Relaxed structures: Sr2SnS4

The amount of Cl in Sr2SnS4 was varied, by putting it in place of one S atom (5-fold site) in cells of 28 and 14 atoms. In each cell the atoms and the lattice relaxed.

Sr2SnS4 (Ama2), relaxed in PBEsol (VASP):
{"group": "Ama2", "cell": {"a": 9.946, "b": 10.247, "c": 7.209}, "sites": [["S", "4b", 0.25, 0.0678, 0.0219], ["S", "4b", 0.25, 0.4393, 0.9414], ["S", "8c", 0.0535, 0.2731, 0.375], ["Sn", "4b", 0.25, 0.2771, 0.1808], ["Sr", "4a", 0, 0, 0.2083], ["Sr", "4b", 0.25, 0.1913, 0.6682]]}

Cl substituting for S (5-fold site) in Sr2SnS4 (Ama2), 6.25% Cl, spin-polarized, relaxed in PBEsol (VASP):
28
Lattice="0 0.1115 7.2993 9.9216 0 0 0 10.3072 0.1599" pbc="T T T"
S 7.441 0.692 0.09
S 2.48 5.756 0.422
S 7.441 4.498 0.492
S 5.448 7.852 0.777
S 9.434 7.852 0.777
S 0.534 2.374 1.031
S 4.427 2.374 1.031
Sr 0.026 5.207 2.128
Sr 4.935 5.207 2.128
Sn 7.441 8.087 2.186
Sn 2.48 2.37 2.443
Sr 7.441 2.142 2.545
Sr 2.48 8.433 2.55
S 7.441 5.928 3.431
S 2.48 4.526 3.572
S 2.48 0.692 4.145
Cl 7.441 9.878 4.473
S 0.529 7.633 4.625
S 4.432 7.633 4.625
S 5.497 2.842 4.71
S 9.386 2.842 4.71
Sr 7.441 7.055 6.041
Sn 7.441 2.884 6.127
Sr 2.48 3.249 6.147
Sn 2.48 7.583 6.053
Sr 4.995 10.378 6.079
Sr 9.887 10.378 6.079
S 2.48 9.705 7.269

Cl substituting for S (5-fold site) in Sr2SnS4 (Ama2), 12.5% Cl, spin-polarized, relaxed in PBEsol (VASP):
14
Lattice="0 4.9624 -3.5 0 -5.2452 -3.9254 -9.97 0 0" pbc="T T T"
Sn -2.492 -2.352 -5.421
Sr -7.477 -2.117 -4.991
Sr -2.492 1.613 -4.918
Sn -7.477 2.152 -4.919
S -2.492 -4.401 -4.035
S -7.477 4.276 -3.691
S -7.477 0.453 -3.247
Cl -2.492 -0.746 -2.973
S -9.429 -2.829 -2.85
S -5.526 -2.829 -2.85
S -4.477 2.538 -2.89
S -0.508 2.538 -2.89
Sr -4.958 -0.073 -1.448
Sr -0.027 -0.073 -1.448
